Crystal record: AgIrCu2Al2 (Fmm2)

AgIrCu2Al2 was modelled from RuCoCu2Al2 (Fmm2; itself made from Al2Cu by substitution) by replacing Co by Ir, then replacing Ru by Ag.

The geometry is from r2SCAN (our DFT code, 500 eV cutoff) under symmetry constraints. Values from PBEsol (our DFT code) and the machine-learned potential PET-OMat-S follow a separate relaxation.

Computing times, on virtual CPUs of a shared AMD EPYC server
Method | k-points | One run
r2SCAN (our DFT code) | 10×10×10 | 2.2 min on 1 CPU
r2SCAN (VASP) | 10×10×10 | not given
PBEsol (our DFT code) | 10×10×10 | 77 s on 1 CPU
HSE06 (our DFT code) | 8×8×8 | 63 s on 6 CPUs
PET-OMat-S | n/a | under 1 s on 1 CPU
One run is the wall time to compute the 6-atom cell from scratch, at fixed geometry with those k-points, plus any analysis of its bands, orbitals and charges, which differs between methods.

A machine-learned potential finds that this structure, once disturbed, distorts and gains at least 233 meV per atom. The density of states is a broadened average over interpolated bands, and can be 20% or more from the value at the Fermi level itself.

Orthorhombic, Fmm2 (No. 42), with a = 5.130 Å, b = 9.052 Å, c = 7.625 Å
Al 8c (0, 0.352, 0.490)
Ir 4a (0, 0, 0.718)
Cu 8b (1/4, 1/4, 0.231)
Ag 4a (0, 0, 0.340)

At 0 K, PBEsol finds it unstable, with imaginary vibration at the zone centre (down to 56i cm⁻¹).

Property | Method and value
Formation energy (eV/atom) | r2SCAN gives −0.023, PBEsol gives −0.022, PET-OMat-S gives −0.026
Volume per atom (Å³) | r2SCAN gives 14.75, PBEsol gives 14.49, PET-OMat-S gives 15.19
Density of states at E_F (states/eV per atom) | r2SCAN gives 0.28, PBEsol gives 0.31
Highest phonon at Γ (cm⁻¹) | PBEsol gives 384, PET-OMat-S gives 380

It has no band gap in r2SCAN. It has none in HSE06 either.